Relaxed structures: Hf2Au3In3

In Hf2Au3In3, every Hf atom was replaced by Ti or Zr. Each began in the structure of Hf2Au3In3, and the atoms and the lattice relaxed within its symmetry.

Ti2Au3In3 (Amm2), held on the lattice of Hf2Au3In3, relaxed in PBEsol (Quantum ESPRESSO):
{"group": "Amm2", "cell": {"a": 4.815, "b": 6.217, "c": 10.374}, "sites": [["Au", "2b", 0.5, 0, 0.1755], ["Au", "4d", 0, 0.2349, 0.5845], ["In", "2a", 0, 0, 0.8284], ["In", "4e", 0.5, 0.2437, 0.4243], ["Ti", "2a", 0, 0, 0.3111], ["Ti", "2b", 0.5, 0, 0.6675]]}
